Relaxed structures: MnCN2

In MnCN2, every Mn atom was replaced by Fe, Co or Ni. Each began in the structure of MnCN2, and the atoms and the lattice relaxed within its symmetry.

MnCN2 (R-3m), spin-polarized, relaxed in revPBE0:
{"group": "R-3m", "cell": {"a": 3.402, "c": 14.301}, "sites": [["C", "3b", 0, 0, 0.5], ["Mn", "3a", 0, 0, 0], ["N", "6c", 0, 0, 0.4143]]}

MnCN2 (R-3m), spin-polarized, relaxed in HSE06:
{"group": "R-3m", "cell": {"a": 3.367, "c": 14.258}, "sites": [["C", "3b", 0, 0, 0.5], ["Mn", "3a", 0, 0, 0], ["N", "6c", 0, 0, 0.4142]]}

FeCN2 (R-3m), spin-polarized, relaxed in PBEsol:
{"group": "R-3m", "cell": {"a": 3.032, "c": 14.459}, "sites": [["C", "3b", 0, 0, 0.5], ["Fe", "3a", 0, 0, 0], ["N", "6c", 0, 0, 0.4145]]}

FeCN2 (R-3m), spin-polarized, relaxed in r2SCAN+rVV10:
{"group": "R-3m", "cell": {"a": 3.122, "c": 14.358}, "sites": [["C", "3b", 0, 0, 0.5], ["Fe", "3a", 0, 0, 0], ["N", "6c", 0, 0, 0.4145]]}

CoCN2 (R-3m), relaxed in PBEsol:
{"group": "R-3m", "cell": {"a": 2.929, "c": 13.824}, "sites": [["C", "3b", 0, 0, 0.5], ["Co", "3a", 0, 0, 0], ["N", "6c", 0, 0, 0.4101]]}

CoCN2 (R-3m), relaxed in r2SCAN+rVV10:
{"group": "R-3m", "cell": {"a": 2.973, "c": 13.77}, "sites": [["C", "3b", 0, 0, 0.5], ["Co", "3a", 0, 0, 0], ["N", "6c", 0, 0, 0.4104]]}

CoCN2 (R-3m), relaxed in HSE06:
{"group": "R-3m", "cell": {"a": 3.008, "c": 13.638}, "sites": [["C", "3b", 0, 0, 0.5], ["Co", "3a", 0, 0, 0], ["N", "6c", 0, 0, 0.41]]}

NiCN2 (R-3m), spin-polarized, relaxed in PBEsol:
{"group": "R-3m", "cell": {"a": 3.063, "c": 13.789}, "sites": [["C", "3b", 0, 0, 0.5], ["N", "6c", 0, 0, 0.4103], ["Ni", "3a", 0, 0, 0]]}

NiCN2 (R-3m), spin-polarized, relaxed in r2SCAN+rVV10:
{"group": "R-3m", "cell": {"a": 3.113, "c": 13.872}, "sites": [["C", "3b", 0, 0, 0.5], ["N", "6c", 0, 0, 0.4116], ["Ni", "3a", 0, 0, 0]]}

NiCN2 (R-3m), spin-polarized, relaxed in revPBE0:
{"group": "R-3m", "cell": {"a": 3.202, "c": 13.884}, "sites": [["C", "3b", 0, 0, 0.5], ["N", "6c", 0, 0, 0.412], ["Ni", "3a", 0, 0, 0]]}

FeCN2 (R-3m), held on the lattice of MnCN2, spin-polarized, relaxed in r2SCAN:
{"group": "R-3m", "cell": {"a": 3.325, "c": 14.28}, "sites": [["C", "3b", 0, 0, 0.5], ["Fe", "3a", 0, 0, 0], ["N", "6c", 0, 0, 0.4137]]}

FeCN2 (R-3m), held on the lattice of MnCN2, spin-polarized, relaxed in PBEsol:
{"group": "R-3m", "cell": {"a": 3.248, "c": 14.235}, "sites": [["C", "3b", 0, 0, 0.5], ["Fe", "3a", 0, 0, 0], ["N", "6c", 0, 0, 0.4129]]}

FeCN2 (R-3m), held on the lattice of MnCN2, spin-polarized, relaxed in r2SCAN+rVV10:
{"group": "R-3m", "cell": {"a": 3.302, "c": 14.279}, "sites": [["C", "3b", 0, 0, 0.5], ["Fe", "3a", 0, 0, 0], ["N", "6c", 0, 0, 0.4136]]}
